Relaxed structures: Cd2ZnSeTe2

One point defect at a time was put into Cd2ZnSeTe2: Zn vacancy; Te vacancy (next to 1 Cd and 3 Zn). The perfect cell has 24 atoms. Its lattice was held, and the atoms relaxed.

Cd2ZnSeTe2 (P3m1), relaxed in PBE+D4 (CP2K):
{"group": "P3m1", "cell": {"a": 4.429, "c": 10.895}, "sites": [["Cd", "1b", "1/3", "2/3", 0.338], ["Cd", "1c", "2/3", "1/3", 0.6575], ["Se", "1c", "2/3", "1/3", 0.4144], ["Te", "1a", 0, 0, 0.7597], ["Te", "1b", "1/3", "2/3", 0.0775], ["Zn", "1a", 0, 0, 0.0028]]}

A neutral Zn vacancy in Cd2ZnSeTe2 (P3m1), 24-atom cell, relaxed in PBEsol (VASP):
{"group": "P3m1", "cell": {"a": 8.787, "c": 10.796}, "sites": [["Cd", "1b", "1/3", "2/3", 0.3413], ["Cd", "1c", "2/3", "1/3", 0.6597], ["Cd", "3d", 0.1675, 0.335, 0.6702], ["Cd", "3d", 0.3105, 0.1553, 0.3414], ["Se", "1b", "1/3", "2/3", 0.5856], ["Se", "3d", 0.33, 0.165, 0.5847], ["Te", "1a", 0, 0, 0.2023], ["Te", "1c", "2/3", "1/3", 0.9229], ["Te", "3d", 0.1619, 0.3237, 0.9298], ["Te", "3d", 0.5025, 0.0051, 0.2417], ["Zn", "3d", 0.0077, 0.5038, 0.9957]]}

A neutral Zn vacancy in Cd2ZnSeTe2 (P3m1), 24-atom cell, relaxed in PBE+D4 (CP2K):
{"group": "P3m1", "cell": {"a": 8.859, "c": 10.895}, "sites": [["Cd", "1b", "1/3", "2/3", 0.3406], ["Cd", "1c", "2/3", "1/3", 0.6582], ["Cd", "3d", 0.1678, 0.3356, 0.6706], ["Cd", "3d", 0.3083, 0.1541, 0.3418], ["Se", "1b", "1/3", "2/3", 0.5852], ["Se", "3d", 0.3293, 0.1646, 0.5845], ["Te", "1a", 0, 0, 0.1992], ["Te", "1c", "2/3", "1/3", 0.9223], ["Te", "3d", 0.1606, 0.3213, 0.9305], ["Te", "3d", 0.503, 0.006, 0.2418], ["Zn", "3d", 0.008, 0.504, 0.9963]]}

A neutral Te vacancy (next to 1 Cd and 3 Zn) in Cd2ZnSeTe2 (P3m1), 24-atom cell, relaxed in PBEsol (VASP):
23
Lattice="4.3935 -7.6097 0 4.3935 7.6097 0 0 0 10.796" pbc="T T T"
Zn 2.231 -3.831 0.105
Zn 6.522 -3.228 0.166
Zn 8.247 -0.239 0.166
Te 4.257 0.072 2.25
Te 6.574 -3.798 2.666
Te 8.768 0.001 2.666
Te 6.588 3.8 2.722
Cd 6.399 -1.164 3.598
Cd 2.284 -1.21 3.726
Cd 4.381 2.423 3.726
Cd 4.396 -5.081 3.858
Se 6.56 -1.257 6.247
Se 2.275 -1.275 6.356
Se 4.433 2.462 6.356
Se 4.732 -5.275 6.465
Cd 4.408 5.059 6.945
Cd 4.417 -2.717 7.047
Cd 6.753 1.329 7.047
Cd 2.684 0.981 7.979
Te 4.302 -2.488 9.891
Te 6.497 1.314 9.891
Te 4.412 5.056 9.884
Zn 3.959 0.245 10.195

A neutral Te vacancy (next to 1 Cd and 3 Zn) in Cd2ZnSeTe2 (P3m1), 24-atom cell, relaxed in PBE+D4 (CP2K):
23
Lattice="4.4293 -7.6717 0 4.4293 7.6717 0 0 0 10.8945" pbc="T T T"
Zn 6.597 -3.296 0.109
Zn 8.362 -0.239 0.109
Zn 2.272 -3.875 0.158
Te 4.319 0.057 2.267
Te 6.633 -3.841 2.653
Te 8.852 0.002 2.653
Te 6.623 3.842 2.79
Cd 6.483 -1.192 3.64
Cd 2.314 -1.187 3.78
Cd 4.394 2.416 3.78
Cd 4.435 -5.124 3.879
Se 6.599 -1.259 6.31
Se 2.284 -1.25 6.43
Se 4.434 2.474 6.43
Se 4.776 -5.321 6.518
Cd 4.439 5.103 6.971
Cd 4.426 -2.744 7.101
Cd 6.798 1.365 7.101
Cd 2.64 1.027 8.128
Te 4.336 -2.512 9.983
Te 6.552 1.327 9.983
Te 4.481 5.078 9.953
Zn 3.976 0.256 10.318
